Relaxed structures: NaLi3S2

In NaLi3S2, every S atom was replaced by Se or Te. Each began in the structure of NaLi3S2, and the atoms and the lattice relaxed within its symmetry.

NaLi3S2 (P-4m2), relaxed in r2SCAN (VASP):
{"group": "P-4m2", "cell": {"a": 4.195, "c": 5.928}, "sites": [["Li", "1b", 0.5, 0.5, 0], ["Li", "1c", 0.5, 0.5, 0.5], ["Li", "1d", 0, 0, 0.5], ["Na", "1a", 0, 0, 0], ["S", "2g", 0, 0.5, 0.2697]]}

NaLi3S2 (P-4m2), relaxed in LDA (GPAW):
{"group": "P-4m2", "cell": {"a": 4.126, "c": 5.843}, "sites": [["Li", "1b", 0.5, 0.5, 0], ["Li", "1c", 0.5, 0.5, 0.5], ["Li", "1d", 0, 0, 0.5], ["Na", "1a", 0, 0, 0], ["S", "2g", 0, 0.5, 0.2702]]}

NaLi3S2 (P-4m2), relaxed in r2SCAN+D3(BJ) (GPAW):
{"group": "P-4m2", "cell": {"a": 4.171, "c": 5.907}, "sites": [["Li", "1b", 0.5, 0.5, 0], ["Li", "1c", 0.5, 0.5, 0.5], ["Li", "1d", 0, 0, 0.5], ["Na", "1a", 0, 0, 0], ["S", "2g", 0, 0.5, 0.2696]]}

NaLi3Se2 (P-4m2), relaxed in LDA (GPAW):
{"group": "P-4m2", "cell": {"a": 4.316, "c": 6.112}, "sites": [["Li", "1b", 0.5, 0.5, 0], ["Li", "1c", 0.5, 0.5, 0.5], ["Li", "1d", 0, 0, 0.5], ["Na", "1a", 0, 0, 0], ["Se", "2g", 0, 0.5, 0.2693]]}

NaLi3Se2 (P-4m2), relaxed in r2SCAN+D3(BJ) (GPAW):
{"group": "P-4m2", "cell": {"a": 4.366, "c": 6.184}, "sites": [["Li", "1b", 0.5, 0.5, 0], ["Li", "1c", 0.5, 0.5, 0.5], ["Li", "1d", 0, 0, 0.5], ["Na", "1a", 0, 0, 0], ["Se", "2g", 0, 0.5, 0.2684]]}

NaLi3Te2 (P-4m2), relaxed in LDA (GPAW):
{"group": "P-4m2", "cell": {"a": 4.651, "c": 6.589}, "sites": [["Li", "1b", 0.5, 0.5, 0], ["Li", "1c", 0.5, 0.5, 0.5], ["Li", "1d", 0, 0, 0.5], ["Na", "1a", 0, 0, 0], ["Te", "2g", 0, 0.5, 0.2681]]}

NaLi3Te2 (P-4m2), relaxed in r2SCAN+D3(BJ) (GPAW):
{"group": "P-4m2", "cell": {"a": 4.72, "c": 6.688}, "sites": [["Li", "1b", 0.5, 0.5, 0], ["Li", "1c", 0.5, 0.5, 0.5], ["Li", "1d", 0, 0, 0.5], ["Na", "1a", 0, 0, 0], ["Te", "2g", 0, 0.5, 0.267]]}

NaLi3Se2 (P-4m2), held on the lattice of NaLi3S2, relaxed in r2SCAN (VASP):
{"group": "P-4m2", "cell": {"a": 4.195, "c": 5.928}, "sites": [["Li", "1b", 0.5, 0.5, 0], ["Li", "1c", 0.5, 0.5, 0.5], ["Li", "1d", 0, 0, 0.5], ["Na", "1a", 0, 0, 0], ["Se", "2g", 0, 0.5, 0.2705]]}

NaLi3Se2 (P-4m2), held on the lattice of NaLi3S2, relaxed in PBEsol (Quantum ESPRESSO):
{"group": "P-4m2", "cell": {"a": 4.176, "c": 5.912}, "sites": [["Li", "1b", 0.5, 0.5, 0], ["Li", "1c", 0.5, 0.5, 0.5], ["Li", "1d", 0, 0, 0.5], ["Na", "1a", 0, 0, 0], ["Se", "2g", 0, 0.5, 0.272]]}

NaLi3Se2 (P-4m2), held on the lattice of NaLi3S2, relaxed in LDA (GPAW):
{"group": "P-4m2", "cell": {"a": 4.126, "c": 5.843}, "sites": [["Li", "1b", 0.5, 0.5, 0], ["Li", "1c", 0.5, 0.5, 0.5], ["Li", "1d", 0, 0, 0.5], ["Na", "1a", 0, 0, 0], ["Se", "2g", 0, 0.5, 0.2712]]}

NaLi3Se2 (P-4m2), held on the lattice of NaLi3S2, relaxed in r2SCAN+D3(BJ) (GPAW):
{"group": "P-4m2", "cell": {"a": 4.171, "c": 5.907}, "sites": [["Li", "1b", 0.5, 0.5, 0], ["Li", "1c", 0.5, 0.5, 0.5], ["Li", "1d", 0, 0, 0.5], ["Na", "1a", 0, 0, 0], ["Se", "2g", 0, 0.5, 0.2707]]}
